Relaxed structures: YAgTe2

In YAgTe2, every Ag atom was replaced by Cu or Au. Each began in the structure of YAgTe2, and the atoms and the lattice relaxed within its symmetry.

YAgTe2 (P-3m1), relaxed in AM05+U (VASP):
{"group": "P-3m1", "cell": {"a": 4.292, "c": 6.878}, "sites": [["Ag", "1a", 0, 0, 0], ["Te", "2d", "1/3", "2/3", 0.2388], ["Y", "1b", 0, 0, 0.5]]}

YAgTe2 (P-3m1), relaxed in SCAN (GPAW):
{"group": "P-3m1", "cell": {"a": 4.342, "c": 6.975}, "sites": [["Ag", "1a", 0, 0, 0], ["Te", "2d", "1/3", "2/3", 0.2422], ["Y", "1b", 0, 0, 0.5]]}

YAgTe2 (P-3m1), relaxed in AM05 (SIESTA):
{"group": "P-3m1", "cell": {"a": 4.297, "c": 6.865}, "sites": [["Ag", "1a", 0, 0, 0], ["Te", "2d", "1/3", "2/3", 0.2398], ["Y", "1b", 0, 0, 0.5]]}

YCuTe2 (P-3m1), relaxed in r2SCAN (VASP):
{"group": "P-3m1", "cell": {"a": 4.233, "c": 6.734}, "sites": [["Cu", "1a", 0, 0, 0], ["Te", "2d", "1/3", "2/3", 0.2236], ["Y", "1b", 0, 0, 0.5]]}

YCuTe2 (P-3m1), relaxed in PBEsol (GPAW):
{"group": "P-3m1", "cell": {"a": 4.14, "c": 6.634}, "sites": [["Cu", "1a", 0, 0, 0], ["Te", "2d", "1/3", "2/3", 0.2184], ["Y", "1b", 0, 0, 0.5]]}

YCuTe2 (P-3m1), relaxed in AM05+U (VASP):
{"group": "P-3m1", "cell": {"a": 4.164, "c": 6.65}, "sites": [["Cu", "1a", 0, 0, 0], ["Te", "2d", "1/3", "2/3", 0.22], ["Y", "1b", 0, 0, 0.5]]}

YAuTe2 (P-3m1), unstable to distortion according to a learned potential, relaxed in PBEsol (GPAW):
{"group": "P-3m1", "cell": {"a": 4.291, "c": 6.725}, "sites": [["Au", "1a", 0, 0, 0], ["Te", "2d", "1/3", "2/3", 0.234], ["Y", "1b", 0, 0, 0.5]]}

YAuTe2 (P-3m1), unstable to distortion according to a learned potential, relaxed in AM05+U (VASP):
{"group": "P-3m1", "cell": {"a": 4.298, "c": 6.728}, "sites": [["Au", "1a", 0, 0, 0], ["Te", "2d", "1/3", "2/3", 0.2334], ["Y", "1b", 0, 0, 0.5]]}

YAuTe2 (P-3m1), unstable to distortion according to a learned potential, relaxed in SCAN (GPAW):
{"group": "P-3m1", "cell": {"a": 4.343, "c": 6.731}, "sites": [["Au", "1a", 0, 0, 0], ["Te", "2d", "1/3", "2/3", 0.2332], ["Y", "1b", 0, 0, 0.5]]}

YAuTe2 (P-3m1), unstable to distortion according to a learned potential, relaxed in AM05 (SIESTA):
{"group": "P-3m1", "cell": {"a": 4.324, "c": 6.699}, "sites": [["Au", "1a", 0, 0, 0], ["Te", "2d", "1/3", "2/3", 0.2353], ["Y", "1b", 0, 0, 0.5]]}

YAuTe2 (P-3m1), held on the lattice of YAgTe2, relaxed in r2SCAN (VASP):
{"group": "P-3m1", "cell": {"a": 4.357, "c": 7.032}, "sites": [["Au", "1a", 0, 0, 0], ["Te", "2d", "1/3", "2/3", 0.2393], ["Y", "1b", 0, 0, 0.5]]}

YAuTe2 (P-3m1), held on the lattice of YAgTe2, relaxed in PBEsol (GPAW):
{"group": "P-3m1", "cell": {"a": 4.278, "c": 6.856}, "sites": [["Au", "1a", 0, 0, 0], ["Te", "2d", "1/3", "2/3", 0.2343], ["Y", "1b", 0, 0, 0.5]]}

YAuTe2 (P-3m1), held on the lattice of YAgTe2, relaxed in AM05+U (VASP):
{"group": "P-3m1", "cell": {"a": 4.292, "c": 6.878}, "sites": [["Au", "1a", 0, 0, 0], ["Te", "2d", "1/3", "2/3", 0.234], ["Y", "1b", 0, 0, 0.5]]}
